Relaxed structures: ScTiCo2

Films of ScTiCo2 with (110) faces were cut to different thicknesses. Each has the bulk's composition, and bare surfaces. The in-plane lattice was held at the bulk's, and all atoms relaxed.

The (110) surface of ScTiCo2 (Fm-3m), 4.3 Å film, spin-polarized, relaxed in PBEsol:
8
Lattice="4.2531 0 0 0 6.0148 0 0 0 15.1263" pbc="T T F"
Sc 2.127 3.007 6.208
Ti 2.127 0 6.716
Co 0 1.355 6.783
Co 0 4.66 6.783
Co 2.127 1.652 8.343
Co 2.127 4.363 8.343
Ti 0 3.007 8.41
Sc 0 0 8.919

The (110) surface of ScTiCo2 (Fm-3m), 6.4 Å film, spin-polarized, relaxed in PBEsol:
12
Lattice="4.2531 0 0 0 6.0148 0 0 0 17.2525" pbc="T T F"
Sc 2.127 3.007 6.295
Ti 2.127 0 6.62
Co 0 1.466 6.706
Co 0 4.548 6.706
Sc 0 0 8.626
Co 2.127 1.566 8.626
Ti 0 3.007 8.626
Co 2.127 4.449 8.626
Co 0 1.466 10.547
Co 0 4.548 10.547
Ti 2.127 0 10.633
Sc 2.127 3.007 10.958

The (110) surface of ScTiCo2 (Fm-3m), 8.5 Å film, spin-polarized, relaxed in PBEsol:
16
Lattice="4.2531 0 0 0 6.0148 0 0 0 19.3788" pbc="T T F"
Sc 2.127 3.007 6.23
Ti 2.127 0 6.62
Co 0 1.426 6.733
Co 0 4.589 6.733
Co 2.127 1.523 8.533
Ti 0 3.007 8.47
Co 2.127 4.492 8.533
Sc 0 0 8.757
Sc 2.127 3.007 10.622
Co 0 1.485 10.846
Co 0 4.53 10.846
Ti 2.127 0 10.909
Co 2.127 1.582 12.646
Co 2.127 4.433 12.646
Ti 0 3.007 12.759
Sc 0 0 13.149
